Ba2HgMoO6 (Fm-3m)

Ba2HgMoO6 was derived from Ba2CdReO6 (Fm-3m) by replacing Re by Mo, then replacing Cd by Hg.

Structure relaxed by HSE06 in the program VASP. Relaxed separately: r2SCAN (VASP), the machine-learned potential MACE-MPA-0 and r2SCAN+rVV10 (our DFT code).

Computing times, on virtual CPUs of a shared AMD EPYC server
Method | k-points | One run
HSE06 (VASP) | 2×2×2 | not given
r2SCAN (VASP) | 5×5×5 | not given
r2SCAN+rVV10 (our DFT code) | 5×5×5 | 15 s on 1 CPU
sX-LDA (VASP) | 3×3×3 | not given
HSE06+BSE (VASP) | 5×5×5 | not given
MACE-MPA-0 | n/a | 1.4 s on 1 CPU
One run is the wall time to compute the 10-atom cell from scratch, at fixed geometry with those k-points, plus any analysis of its bands, orbitals and charges, which differs between methods. Semilocal runs correct the energies, forces and stresses of HSE06 (VASP) for a coarse k-mesh, and a single run's time leaves them out. The time of a method with +BSE in its name includes its semilocal bands and screening, but not the run whose gap it borrows.

A machine-learned potential finds that this structure, once disturbed, distorts and gains at least 31 meV per atom. Spin-orbit coupling is left out of the properties listed below, though the crystal holds Hg. Optical values are for the mean permittivity over polarisations, from direct transitions, broadened by 0.1 eV or more, and lack excitons, local fields and phonons. They have a k-mesh of their own (8×8×8), which can leave them a few per cent off. For HSE06 they come from its own bands, often on a coarser mesh. The onset of absorption is not the band gap. In tests on known crystals, it was typically 23% too low in PBEsol and 8% too low in r2SCAN, but 9% too high with the hybrid HSE06. In tests on transparent crystals, the index at 589 nm was typically 11% too high in PBEsol and 6% too high in r2SCAN, and 3 or 4% off with the hybrid HSE06. The HSE06 k-mesh is coarse, which can put its gap about 0.1 eV off.

Property | Method and value
Band gap (eV) | HSE06 gives 3.39, r2SCAN gives 2.32, r2SCAN+rVV10 gives 2.24
Formation energy (eV/atom) | HSE06 gives −2.117, r2SCAN gives −2.314, r2SCAN+rVV10 gives −2.343
Volume per atom (Å³) | HSE06 gives 14.97, r2SCAN gives 15.12, MACE-MPA-0 gives 15.71, r2SCAN+rVV10 gives 14.87
Onset of strong absorption (10 per μm), in eV | HSE06 gives 4.67, r2SCAN gives 3.55
Reflectance at 589 nm (%) | HSE06 gives 14.9, r2SCAN gives 19.7
Refractive index at 589 nm | HSE06 gives 2.26, r2SCAN gives 2.60

In HSE06 the gap is indirect; the valence edge is mainly O p and Hg d; the conduction edge is mainly Mo d. Excitons were added by the Bethe-Salpeter equation (HSE06+BSE, in VASP), on r2SCAN bands moved rigidly to the gap of HSE06. In tests, such excitons' binding energies lay 10 to 90% above those of published calculations. The ions are held still. In a polar crystal their screening weakens the real binding, at times severalfold if it is well under 1 eV. The equation's k-mesh and limited bands can put its refractive index 5% off, or 10% near the absorption edge. HSE06's gap is often 1 to 3 eV too narrow in a wide-gap crystal, and about 1 eV in a thin film, which puts the excitons too low by as much, and an index up to 15% too high. In HSE06+BSE, the lowest direct exciton's binding energy is 0.63 eV, the lowest bright exciton's energy is 3.03 eV, the onset of strong absorption is 2.95 eV and the mean refractive index at 589 nm is 2.44. The binding energy counts from the smallest direct gap, and that exciton is dark or weak.

At 0 K, PBEsol in the program VASP finds it unstable, with imaginary vibration at the zone centre (down to 140i cm⁻¹).

data_Ba2HgMoO6
_symmetry_space_group_name_H-M 'Fm-3m'
_symmetry_Int_Tables_number 225
_cell_length_a 8.428
_cell_length_b 8.428
_cell_length_c 8.428
_cell_angle_alpha 90
_cell_angle_beta 90
_cell_angle_gamma 90
loop_
_atom_site_label
_atom_site_fract_x
_atom_site_fract_y
_atom_site_fract_z
O1 0 0 0.2745
Hg1 0 0 0
Ba1 0.25 0.25 0.25
Mo1 0 0 0.5

Hg has 6 O at 2.31 Å; Mo has 6 O at 1.90 Å.